Relaxed structures: MoCo5

Biaxial strain was applied to MoCo5 in the (100) plane. Positive strain is tensile. The atoms and the rest of the lattice relaxed, so that the only stress is the imposed one.

MoCo5 (Cmmm), -3% biaxial strain in the (100) plane, spin-polarized, relaxed in r2SCAN (VASP):
{"group": "Cmmm", "cell": {"a": 3.649, "b": 10.605, "c": 3.427}, "sites": [["Co", "2c", 0, 0.5, 0.5], ["Co", "4i", 0, 0.3283, 0], ["Co", "4j", 0, 0.1726, 0.5], ["Mo", "2a", 0, 0, 0]]}

MoCo5 (Cmmm), -3% biaxial strain in the (100) plane, spin-polarized, relaxed in PBEsol (VASP):
{"group": "Cmmm", "cell": {"a": 3.636, "b": 10.196, "c": 3.414}, "sites": [["Co", "2c", 0, 0.5, 0.5], ["Co", "4i", 0, 0.3306, 0], ["Co", "4j", 0, 0.1712, 0.5], ["Mo", "2a", 0, 0, 0]]}

MoCo5 (Cmmm), -1.5% biaxial strain in the (100) plane, spin-polarized, relaxed in r2SCAN (VASP):
{"group": "Cmmm", "cell": {"a": 3.585, "b": 10.769, "c": 3.48}, "sites": [["Co", "2c", 0, 0.5, 0.5], ["Co", "4i", 0, 0.3281, 0], ["Co", "4j", 0, 0.1725, 0.5], ["Mo", "2a", 0, 0, 0]]}

MoCo5 (Cmmm), -1.5% biaxial strain in the (100) plane, spin-polarized, relaxed in PBEsol (VASP):
{"group": "Cmmm", "cell": {"a": 3.578, "b": 10.354, "c": 3.467}, "sites": [["Co", "2c", 0, 0.5, 0.5], ["Co", "4i", 0, 0.3303, 0], ["Co", "4j", 0, 0.1711, 0.5], ["Mo", "2a", 0, 0, 0]]}

MoCo5 (Cmmm), +1.5% biaxial strain in the (100) plane, spin-polarized, relaxed in r2SCAN (VASP):
{"group": "Cmmm", "cell": {"a": 3.455, "b": 11.097, "c": 3.586}, "sites": [["Co", "2c", 0, 0.5, 0.5], ["Co", "4i", 0, 0.3284, 0], ["Co", "4j", 0, 0.1719, 0.5], ["Mo", "2a", 0, 0, 0]]}

MoCo5 (Cmmm), +1.5% biaxial strain in the (100) plane, spin-polarized, relaxed in PBEsol (VASP):
{"group": "Cmmm", "cell": {"a": 3.463, "b": 10.669, "c": 3.572}, "sites": [["Co", "2c", 0, 0.5, 0.5], ["Co", "4i", 0, 0.3302, 0], ["Co", "4j", 0, 0.171, 0.5], ["Mo", "2a", 0, 0, 0]]}

MoCo5 (Cmmm), +3% biaxial strain in the (100) plane, spin-polarized, relaxed in r2SCAN (VASP):
{"group": "Cmmm", "cell": {"a": 3.386, "b": 11.261, "c": 3.639}, "sites": [["Co", "2c", 0, 0.5, 0.5], ["Co", "4i", 0, 0.3287, 0], ["Co", "4j", 0, 0.1712, 0.5], ["Mo", "2a", 0, 0, 0]]}

MoCo5 (Cmmm), +3% biaxial strain in the (100) plane, spin-polarized, relaxed in PBEsol (VASP):
{"group": "Cmmm", "cell": {"a": 3.407, "b": 10.827, "c": 3.625}, "sites": [["Co", "2c", 0, 0.5, 0.5], ["Co", "4i", 0, 0.3302, 0], ["Co", "4j", 0, 0.1711, 0.5], ["Mo", "2a", 0, 0, 0]]}

MoCo5 (Cmmm), +3% biaxial strain in the (100) plane, other dimensions held, spin-polarized, relaxed in r2SCAN (VASP):
{"group": "Cmmm", "cell": {"a": 3.522, "b": 11.261, "c": 3.639}, "sites": [["Co", "2c", 0, 0.5, 0.5], ["Co", "4i", 0, 0.3272, 0], ["Co", "4j", 0, 0.1726, 0.5], ["Mo", "2a", 0, 0, 0]]}

MoCo5 (Cmmm), +3% biaxial strain in the (100) plane, other dimensions held, spin-polarized, relaxed in PBEsol (VASP):
{"group": "Cmmm", "cell": {"a": 3.521, "b": 10.827, "c": 3.625}, "sites": [["Co", "2c", 0, 0.5, 0.5], ["Co", "4i", 0, 0.3302, 0], ["Co", "4j", 0, 0.171, 0.5], ["Mo", "2a", 0, 0, 0]]}
